Relaxed structures: PtSeSO8

Biaxial strain was applied to PtSeSO8 in the (010) plane. Positive strain is tensile. Indices refer to the conventional cell of the ordered crystal (Cm). The atoms and the rest of the lattice relaxed, so that the only stress is the imposed one.

PtSeSO8 (Cm), relaxed in r2SCAN+D3(BJ) (our DFT code) (doubtful):
{"group": "Cm", "cell": {"a": 9.776, "b": 6.705, "c": 4.653, "beta": 101.0}, "sites": [["O", "2a", 0.1588, 0.5, 0.2403], ["O", "2a", 0.1725, 0, 0.2916], ["O", "2a", 0.3263, 0.5, 0.674], ["O", "2a", 0.3646, 0, 0.7661], ["O", "4b", 0.1038, 0.1841, 0.78], ["O", "4b", 0.3842, 0.3277, 0.2346], ["Pt", "2a", 0.4961, 0.5, 0.9968], ["S", "2a", 0.3048, 0.5, 0.3431], ["Se", "2a", 0.2009, 0, 0.6589]]}

PtSeSO8 (Cm), relaxed in rVV10 (our DFT code):
{"group": "Cm", "cell": {"a": 9.736, "b": 6.756, "c": 4.744, "beta": 101.97}, "sites": [["O", "2a", 0.1507, 0.5, 0.2303], ["O", "2a", 0.1784, 0, 0.2933], ["O", "2a", 0.3204, 0.5, 0.6689], ["O", "2a", 0.3751, 0, 0.7766], ["O", "4b", 0.1048, 0.1868, 0.7831], ["O", "4b", 0.3816, 0.3259, 0.2333], ["Pt", "2a", 0.496, 0.5, 0.9963], ["S", "2a", 0.3, 0.5, 0.3376], ["Se", "2a", 0.2066, 0, 0.6642]]}

PtSeSO8 (Cm), relaxed in rev-vdW-DF2 (CP2K):
{"group": "Cm", "cell": {"a": 9.677, "b": 6.87, "c": 4.717, "beta": 101.9}, "sites": [["O", "2a", 0.1497, 0.5, 0.2296], ["O", "2a", 0.1792, 0, 0.2886], ["O", "2a", 0.32, 0.5, 0.6726], ["O", "2a", 0.377, 0, 0.7778], ["O", "4b", 0.1022, 0.1838, 0.783], ["O", "4b", 0.3833, 0.3287, 0.2334], ["Pt", "2a", 0.4959, 0.5, 0.9965], ["S", "2a", 0.3003, 0.5, 0.3384], ["Se", "2a", 0.207, 0, 0.6638]]}

PtSeSO8 (Cm), -1.6% biaxial strain in the (010) plane, relaxed in r2SCAN+D3(BJ) (our DFT code):
{"group": "Cm", "cell": {"a": 9.608, "b": 6.892, "c": 4.579, "beta": 101.04}, "sites": [["O", "2a", 0.1508, 0.5, 0.2343], ["O", "2a", 0.1781, 0, 0.2893], ["O", "2a", 0.3208, 0.5, 0.677], ["O", "2a", 0.3735, 0, 0.7743], ["O", "4b", 0.1064, 0.1792, 0.7786], ["O", "4b", 0.3808, 0.3322, 0.2342], ["Pt", "2a", 0.4961, 0.5, 0.9967], ["S", "2a", 0.2991, 0.5, 0.341], ["Se", "2a", 0.2072, 0, 0.6619]]}

PtSeSO8 (Cm), -1.6% biaxial strain in the (010) plane, relaxed in rVV10 (our DFT code):
{"group": "Cm", "cell": {"a": 9.58, "b": 6.936, "c": 4.669, "beta": 101.97}, "sites": [["O", "2a", 0.1432, 0.5, 0.2251], ["O", "2a", 0.1838, 0, 0.2908], ["O", "2a", 0.3151, 0.5, 0.6722], ["O", "2a", 0.3835, 0, 0.784], ["O", "4b", 0.1071, 0.1821, 0.7812], ["O", "4b", 0.3785, 0.3303, 0.2333], ["Pt", "2a", 0.496, 0.5, 0.9963], ["S", "2a", 0.2946, 0.5, 0.336], ["Se", "2a", 0.2126, 0, 0.6667]]}

PtSeSO8 (Cm), -1.6% biaxial strain in the (010) plane, relaxed in rev-vdW-DF2 (CP2K):
{"group": "Cm", "cell": {"a": 9.523, "b": 7.034, "c": 4.641, "beta": 101.88}, "sites": [["O", "2a", 0.1424, 0.5, 0.2238], ["O", "2a", 0.1845, 0, 0.2859], ["O", "2a", 0.3145, 0.5, 0.6762], ["O", "2a", 0.3852, 0, 0.7848], ["O", "4b", 0.1042, 0.1796, 0.7805], ["O", "4b", 0.3806, 0.3326, 0.2343], ["Pt", "2a", 0.4959, 0.5, 0.9965], ["S", "2a", 0.2951, 0.5, 0.3372], ["Se", "2a", 0.2128, 0, 0.6661]]}

PtSeSO8 (Cm), -0.8% biaxial strain in the (010) plane, relaxed in r2SCAN+D3(BJ) (our DFT code):
{"group": "Cm", "cell": {"a": 9.686, "b": 6.801, "c": 4.616, "beta": 101.04}, "sites": [["O", "2a", 0.1546, 0.5, 0.237], ["O", "2a", 0.1754, 0, 0.2906], ["O", "2a", 0.3234, 0.5, 0.6753], ["O", "2a", 0.3693, 0, 0.7705], ["O", "4b", 0.1052, 0.1815, 0.7794], ["O", "4b", 0.3824, 0.3301, 0.2343], ["Pt", "2a", 0.4961, 0.5, 0.9967], ["S", "2a", 0.3018, 0.5, 0.3419], ["Se", "2a", 0.2042, 0, 0.6605]]}

PtSeSO8 (Cm), -0.8% biaxial strain in the (010) plane, relaxed in rVV10 (our DFT code):
{"group": "Cm", "cell": {"a": 9.658, "b": 6.848, "c": 4.707, "beta": 101.97}, "sites": [["O", "2a", 0.1469, 0.5, 0.2276], ["O", "2a", 0.1811, 0, 0.2921], ["O", "2a", 0.3177, 0.5, 0.6705], ["O", "2a", 0.3793, 0, 0.7804], ["O", "4b", 0.106, 0.1843, 0.7822], ["O", "4b", 0.3801, 0.3282, 0.2332], ["Pt", "2a", 0.496, 0.5, 0.9963], ["S", "2a", 0.2973, 0.5, 0.3367], ["Se", "2a", 0.2096, 0, 0.6655]]}

PtSeSO8 (Cm), -0.8% biaxial strain in the (010) plane, relaxed in rev-vdW-DF2 (CP2K):
{"group": "Cm", "cell": {"a": 9.601, "b": 6.948, "c": 4.679, "beta": 101.88}, "sites": [["O", "2a", 0.1463, 0.5, 0.2265], ["O", "2a", 0.1817, 0, 0.2872], ["O", "2a", 0.317, 0.5, 0.6746], ["O", "2a", 0.3811, 0, 0.7803], ["O", "4b", 0.103, 0.1818, 0.7816], ["O", "4b", 0.3822, 0.3305, 0.2344], ["Pt", "2a", 0.4958, 0.5, 0.9965], ["S", "2a", 0.2978, 0.5, 0.3381], ["Se", "2a", 0.2098, 0, 0.6648]]}

PtSeSO8 (Cm), +0.8% biaxial strain in the (010) plane, relaxed in r2SCAN+D3(BJ) (our DFT code):
{"group": "Cm", "cell": {"a": 9.842, "b": 6.623, "c": 4.69, "beta": 101.04}, "sites": [["O", "2a", 0.1621, 0.5, 0.2426], ["O", "2a", 0.1701, 0, 0.293], ["O", "2a", 0.3287, 0.5, 0.6722], ["O", "2a", 0.361, 0, 0.7628], ["O", "4b", 0.1027, 0.1863, 0.7807], ["O", "4b", 0.3856, 0.3256, 0.2348], ["Pt", "2a", 0.4961, 0.5, 0.9968], ["S", "2a", 0.3073, 0.5, 0.3438], ["Se", "2a", 0.1982, 0, 0.6577]]}

PtSeSO8 (Cm), +0.8% biaxial strain in the (010) plane, relaxed in rVV10 (our DFT code):
{"group": "Cm", "cell": {"a": 9.813, "b": 6.668, "c": 4.782, "beta": 101.97}, "sites": [["O", "2a", 0.1545, 0.5, 0.2331], ["O", "2a", 0.1758, 0, 0.2943], ["O", "2a", 0.323, 0.5, 0.6674], ["O", "2a", 0.3709, 0, 0.7727], ["O", "4b", 0.1036, 0.1892, 0.7839], ["O", "4b", 0.3832, 0.3237, 0.2336], ["Pt", "2a", 0.496, 0.5, 0.9964], ["S", "2a", 0.3027, 0.5, 0.3385], ["Se", "2a", 0.2036, 0, 0.6628]]}

PtSeSO8 (Cm), +0.8% biaxial strain in the (010) plane, relaxed in rev-vdW-DF2 (CP2K):
{"group": "Cm", "cell": {"a": 9.755, "b": 6.802, "c": 4.754, "beta": 101.88}, "sites": [["O", "2a", 0.1532, 0.5, 0.2325], ["O", "2a", 0.1765, 0, 0.2895], ["O", "2a", 0.3224, 0.5, 0.671], ["O", "2a", 0.3731, 0, 0.7735], ["O", "4b", 0.1014, 0.1855, 0.7847], ["O", "4b", 0.3846, 0.3271, 0.2331], ["Pt", "2a", 0.4958, 0.5, 0.9965], ["S", "2a", 0.3028, 0.5, 0.3391], ["Se", "2a", 0.2042, 0, 0.6624]]}

PtSeSO8 (Cm), +1.6% biaxial strain in the (010) plane, relaxed in r2SCAN+D3(BJ) (our DFT code) (doubtful):
{"group": "Cm", "cell": {"a": 9.921, "b": 6.538, "c": 4.727, "beta": 101.04}, "sites": [["O", "2a", 0.1658, 0.5, 0.2454], ["O", "2a", 0.1675, 0, 0.2941], ["O", "2a", 0.3313, 0.5, 0.6708], ["O", "2a", 0.3569, 0, 0.7589], ["O", "4b", 0.1014, 0.1886, 0.7813], ["O", "4b", 0.3873, 0.3234, 0.2352], ["Pt", "2a", 0.496, 0.5, 0.9969], ["S", "2a", 0.31, 0.5, 0.3448], ["Se", "2a", 0.1953, 0, 0.6563]]}

PtSeSO8 (Cm), +1.6% biaxial strain in the (010) plane, relaxed in rVV10 (our DFT code):
{"group": "Cm", "cell": {"a": 9.891, "b": 6.582, "c": 4.82, "beta": 101.97}, "sites": [["O", "2a", 0.1582, 0.5, 0.2358], ["O", "2a", 0.1732, 0, 0.2953], ["O", "2a", 0.3256, 0.5, 0.6659], ["O", "2a", 0.3667, 0, 0.7688], ["O", "4b", 0.1024, 0.1916, 0.7846], ["O", "4b", 0.3848, 0.3215, 0.2339], ["Pt", "2a", 0.496, 0.5, 0.9965], ["S", "2a", 0.3054, 0.5, 0.3395], ["Se", "2a", 0.2006, 0, 0.6613]]}

PtSeSO8 (Cm), +1.6% biaxial strain in the (010) plane, relaxed in rev-vdW-DF2 (CP2K):
{"group": "Cm", "cell": {"a": 9.833, "b": 6.701, "c": 4.792, "beta": 101.88}, "sites": [["O", "2a", 0.1572, 0.5, 0.234], ["O", "2a", 0.1736, 0, 0.2906], ["O", "2a", 0.3248, 0.5, 0.6694], ["O", "2a", 0.3686, 0, 0.7676], ["O", "4b", 0.1001, 0.1883, 0.7859], ["O", "4b", 0.3867, 0.3245, 0.2344], ["Pt", "2a", 0.4957, 0.5, 0.9968], ["S", "2a", 0.3056, 0.5, 0.3402], ["Se", "2a", 0.2009, 0, 0.6609]]}

PtSeSO8 (Cm), +1.6% biaxial strain in the (010) plane, other dimensions held, relaxed in r2SCAN+D3(BJ) (our DFT code):
{"group": "Cm", "cell": {"a": 9.921, "b": 6.713, "c": 4.727, "beta": 101.04}, "sites": [["O", "2a", 0.1655, 0.5, 0.2443], ["O", "2a", 0.1676, 0, 0.2943], ["O", "2a", 0.3312, 0.5, 0.6705], ["O", "2a", 0.3571, 0, 0.76], ["O", "4b", 0.1016, 0.1838, 0.7817], ["O", "4b", 0.387, 0.328, 0.2348], ["Pt", "2a", 0.496, 0.5, 0.9969], ["S", "2a", 0.3097, 0.5, 0.3445], ["Se", "2a", 0.1956, 0, 0.6566]]}

PtSeSO8 (Cm), +1.6% biaxial strain in the (010) plane, other dimensions held, relaxed in rVV10 (our DFT code):
{"group": "Cm", "cell": {"a": 9.891, "b": 6.756, "c": 4.82, "beta": 101.97}, "sites": [["O", "2a", 0.1579, 0.5, 0.2347], ["O", "2a", 0.1733, 0, 0.2955], ["O", "2a", 0.3254, 0.5, 0.6656], ["O", "2a", 0.367, 0, 0.7699], ["O", "4b", 0.1027, 0.1867, 0.7851], ["O", "4b", 0.3846, 0.326, 0.2335], ["Pt", "2a", 0.4959, 0.5, 0.9964], ["S", "2a", 0.305, 0.5, 0.3391], ["Se", "2a", 0.201, 0, 0.6616]]}

PtSeSO8 (Cm), +1.6% biaxial strain in the (010) plane, other dimensions held, relaxed in rev-vdW-DF2 (CP2K):
{"group": "Cm", "cell": {"a": 9.833, "b": 6.869, "c": 4.792, "beta": 101.88}, "sites": [["O", "2a", 0.1569, 0.5, 0.2333], ["O", "2a", 0.1736, 0, 0.2909], ["O", "2a", 0.3249, 0.5, 0.669], ["O", "2a", 0.3689, 0, 0.7686], ["O", "4b", 0.1005, 0.1839, 0.7866], ["O", "4b", 0.3862, 0.3287, 0.2336], ["Pt", "2a", 0.4957, 0.5, 0.9967], ["S", "2a", 0.3053, 0.5, 0.3398], ["Se", "2a", 0.2012, 0, 0.6613]]}
